Relaxed structures: YLuAl2O6

In YLuAl2O6, every Lu atom was replaced by Sc or La. Each began in the structure of YLuAl2O6, and the atoms and the lattice relaxed within its symmetry.

YLaAl2O6 (P-3m1), held on the lattice of YLuAl2O6, relaxed in PBE (VASP):
{"group": "P-3m1", "cell": {"a": 3.43, "c": 11.483}, "sites": [["Al", "2d", "1/3", "2/3", 0.241], ["La", "1b", 0, 0, 0.5], ["O", "2c", 0, 0, 0.2408], ["O", "2d", "1/3", "2/3", 0.0867], ["O", "2d", "1/3", "2/3", 0.3962], ["Y", "1a", 0, 0, 0]]}
